Relaxed structures: HfTaMo2

In HfTaMo2, every Ta atom was replaced by Ti, Zr or Nb. Each began in the structure of HfTaMo2, and the atoms and the lattice relaxed within its symmetry.

HfTaMo2 (P4/mmm), relaxed in r2SCAN (our DFT code):
{"group": "P4/mmm", "cell": {"a": 3.251, "c": 6.583}, "sites": [["Hf", "1a", 0, 0, 0], ["Mo", "2h", 0.5, 0.5, 0.2624], ["Ta", "1b", 0, 0, 0.5]]}

HfTaMo2 (P4/mmm), relaxed in WC (GPAW):
{"group": "P4/mmm", "cell": {"a": 3.232, "c": 6.552}, "sites": [["Hf", "1a", 0, 0, 0], ["Mo", "2h", 0.5, 0.5, 0.2612], ["Ta", "1b", 0, 0, 0.5]]}

HfTaMo2 (P4/mmm), relaxed in OFR2 (VASP):
{"group": "P4/mmm", "cell": {"a": 3.233, "c": 6.547}, "sites": [["Hf", "1a", 0, 0, 0], ["Mo", "2h", 0.5, 0.5, 0.2611], ["Ta", "1b", 0, 0, 0.5]]}

HfTaMo2 (P4/mmm), relaxed in TPSS (VASP):
{"group": "P4/mmm", "cell": {"a": 3.245, "c": 6.574}, "sites": [["Hf", "1a", 0, 0, 0], ["Mo", "2h", 0.5, 0.5, 0.2607], ["Ta", "1b", 0, 0, 0.5]]}

HfTaMo2 (P4/mmm), relaxed in HSE06 (our DFT code):
{"group": "P4/mmm", "cell": {"a": 3.243, "c": 6.584}, "sites": [["Hf", "1a", 0, 0, 0], ["Mo", "2h", 0.5, 0.5, 0.2632], ["Ta", "1b", 0, 0, 0.5]]}

HfTaMo2 (P4/mmm), relaxed in HISS+SOC (our DFT code):
{"group": "P4/mmm", "cell": {"a": 3.237, "c": 6.607}, "sites": [["Hf", "1a", 0, 0, 0], ["Mo", "2h", 0.5, 0.5, 0.2647], ["Ta", "1b", 0, 0, 0.5]]}

HfTiMo2 (P4/mmm), relaxed in PBEsol (our DFT code):
{"group": "P4/mmm", "cell": {"a": 3.208, "c": 6.418}, "sites": [["Hf", "1a", 0, 0, 0], ["Mo", "2h", 0.5, 0.5, 0.2663], ["Ti", "1b", 0, 0, 0.5]]}

HfTiMo2 (P4/mmm), relaxed in WC (GPAW):
{"group": "P4/mmm", "cell": {"a": 3.216, "c": 6.427}, "sites": [["Hf", "1a", 0, 0, 0], ["Mo", "2h", 0.5, 0.5, 0.2667], ["Ti", "1b", 0, 0, 0.5]]}

HfTiMo2 (P4/mmm), relaxed in OFR2 (VASP):
{"group": "P4/mmm", "cell": {"a": 3.229, "c": 6.395}, "sites": [["Hf", "1a", 0, 0, 0], ["Mo", "2h", 0.5, 0.5, 0.2662], ["Ti", "1b", 0, 0, 0.5]]}

HfTiMo2 (P4/mmm), relaxed in TPSS (VASP):
{"group": "P4/mmm", "cell": {"a": 3.229, "c": 6.45}, "sites": [["Hf", "1a", 0, 0, 0], ["Mo", "2h", 0.5, 0.5, 0.2661], ["Ti", "1b", 0, 0, 0.5]]}

HfTiMo2 (P4/mmm), relaxed in HSE06 (our DFT code):
{"group": "P4/mmm", "cell": {"a": 3.337, "c": 6.159}, "sites": [["Hf", "1a", 0, 0, 0], ["Mo", "2h", 0.5, 0.5, 0.2785], ["Ti", "1b", 0, 0, 0.5]]}

HfTiMo2 (P4/mmm), relaxed in HISS+SOC (our DFT code) (doubtful: it relaxed to a cell whose proportions differ from the given one's by over 8%):
{"group": "P4/mmm", "cell": {"a": 3.405, "c": 6.082}, "sites": [["Hf", "1a", 0, 0, 0], ["Mo", "2h", 0.5, 0.5, 0.2907], ["Ti", "1b", 0, 0, 0.5]]}

HfZrMo2 (P4/mmm), relaxed in PBEsol (our DFT code):
{"group": "P4/mmm", "cell": {"a": 3.286, "c": 6.593}, "sites": [["Hf", "1a", 0, 0, 0], ["Mo", "2h", 0.5, 0.5, 0.2507], ["Zr", "1b", 0, 0, 0.5]]}

HfZrMo2 (P4/mmm), relaxed in WC (GPAW):
{"group": "P4/mmm", "cell": {"a": 3.293, "c": 6.606}, "sites": [["Hf", "1a", 0, 0, 0], ["Mo", "2h", 0.5, 0.5, 0.2512], ["Zr", "1b", 0, 0, 0.5]]}

HfZrMo2 (P4/mmm), relaxed in OFR2 (VASP):
{"group": "P4/mmm", "cell": {"a": 3.296, "c": 6.619}, "sites": [["Hf", "1a", 0, 0, 0], ["Mo", "2h", 0.5, 0.5, 0.2496], ["Zr", "1b", 0, 0, 0.5]]}

HfZrMo2 (P4/mmm), relaxed in TPSS (VASP):
{"group": "P4/mmm", "cell": {"a": 3.308, "c": 6.64}, "sites": [["Hf", "1a", 0, 0, 0], ["Mo", "2h", 0.5, 0.5, 0.2493], ["Zr", "1b", 0, 0, 0.5]]}

HfZrMo2 (P4/mmm), relaxed in HSE06 (our DFT code):
{"group": "P4/mmm", "cell": {"a": 3.308, "c": 6.645}, "sites": [["Hf", "1a", 0, 0, 0], ["Mo", "2h", 0.5, 0.5, 0.2544], ["Zr", "1b", 0, 0, 0.5]]}

HfZrMo2 (P4/mmm), relaxed in HISS+SOC (our DFT code):
{"group": "P4/mmm", "cell": {"a": 3.283, "c": 6.773}, "sites": [["Hf", "1a", 0, 0, 0], ["Mo", "2h", 0.5, 0.5, 0.2513], ["Zr", "1b", 0, 0, 0.5]]}

HfNbMo2 (P4/mmm), relaxed in PBEsol (our DFT code):
{"group": "P4/mmm", "cell": {"a": 3.218, "c": 6.555}, "sites": [["Hf", "1a", 0, 0, 0], ["Mo", "2h", 0.5, 0.5, 0.2619], ["Nb", "1b", 0, 0, 0.5]]}

HfNbMo2 (P4/mmm), relaxed in WC (GPAW):
{"group": "P4/mmm", "cell": {"a": 3.224, "c": 6.567}, "sites": [["Hf", "1a", 0, 0, 0], ["Mo", "2h", 0.5, 0.5, 0.2624], ["Nb", "1b", 0, 0, 0.5]]}

HfNbMo2 (P4/mmm), relaxed in OFR2 (VASP):
{"group": "P4/mmm", "cell": {"a": 3.226, "c": 6.569}, "sites": [["Hf", "1a", 0, 0, 0], ["Mo", "2h", 0.5, 0.5, 0.2622], ["Nb", "1b", 0, 0, 0.5]]}

HfNbMo2 (P4/mmm), relaxed in TPSS (VASP):
{"group": "P4/mmm", "cell": {"a": 3.246, "c": 6.593}, "sites": [["Hf", "1a", 0, 0, 0], ["Mo", "2h", 0.5, 0.5, 0.2604], ["Nb", "1b", 0, 0, 0.5]]}

HfNbMo2 (P4/mmm), relaxed in HSE06 (our DFT code):
{"group": "P4/mmm", "cell": {"a": 3.222, "c": 6.646}, "sites": [["Hf", "1a", 0, 0, 0], ["Mo", "2h", 0.5, 0.5, 0.2649], ["Nb", "1b", 0, 0, 0.5]]}

HfNbMo2 (P4/mmm), relaxed in HISS+SOC (our DFT code):
{"group": "P4/mmm", "cell": {"a": 3.232, "c": 6.607}, "sites": [["Hf", "1a", 0, 0, 0], ["Mo", "2h", 0.5, 0.5, 0.266], ["Nb", "1b", 0, 0, 0.5]]}

HfZrMo2 (P4/mmm), held on the lattice of HfTaMo2, relaxed in r2SCAN (our DFT code):
{"group": "P4/mmm", "cell": {"a": 3.251, "c": 6.582}, "sites": [["Hf", "1a", 0, 0, 0], ["Mo", "2h", 0.5, 0.5, 0.2511], ["Zr", "1b", 0, 0, 0.5]]}

HfZrMo2 (P4/mmm), held on the lattice of HfTaMo2, relaxed in PBEsol (our DFT code):
{"group": "P4/mmm", "cell": {"a": 3.224, "c": 6.538}, "sites": [["Hf", "1a", 0, 0, 0], ["Mo", "2h", 0.5, 0.5, 0.2509], ["Zr", "1b", 0, 0, 0.5]]}

HfZrMo2 (P4/mmm), held on the lattice of HfTaMo2, relaxed in WC (GPAW):
{"group": "P4/mmm", "cell": {"a": 3.232, "c": 6.552}, "sites": [["Hf", "1a", 0, 0, 0], ["Mo", "2h", 0.5, 0.5, 0.2515], ["Zr", "1b", 0, 0, 0.5]]}

HfZrMo2 (P4/mmm), held on the lattice of HfTaMo2, relaxed in OFR2 (VASP):
{"group": "P4/mmm", "cell": {"a": 3.233, "c": 6.547}, "sites": [["Hf", "1a", 0, 0, 0], ["Mo", "2h", 0.5, 0.5, 0.2501], ["Zr", "1b", 0, 0, 0.5]]}

HfZrMo2 (P4/mmm), held on the lattice of HfTaMo2, relaxed in TPSS (VASP):
{"group": "P4/mmm", "cell": {"a": 3.245, "c": 6.574}, "sites": [["Hf", "1a", 0, 0, 0], ["Mo", "2h", 0.5, 0.5, 0.2498], ["Zr", "1b", 0, 0, 0.5]]}

HfZrMo2 (P4/mmm), held on the lattice of HfTaMo2, relaxed in HSE06 (our DFT code):
{"group": "P4/mmm", "cell": {"a": 3.243, "c": 6.584}, "sites": [["Hf", "1a", 0, 0, 0], ["Mo", "2h", 0.5, 0.5, 0.2524], ["Zr", "1b", 0, 0, 0.5]]}

HfZrMo2 (P4/mmm), held on the lattice of HfTaMo2, relaxed in HISS+SOC (our DFT code):
{"group": "P4/mmm", "cell": {"a": 3.237, "c": 6.609}, "sites": [["Hf", "1a", 0, 0, 0], ["Mo", "2h", 0.5, 0.5, 0.2509], ["Zr", "1b", 0, 0, 0.5]]}
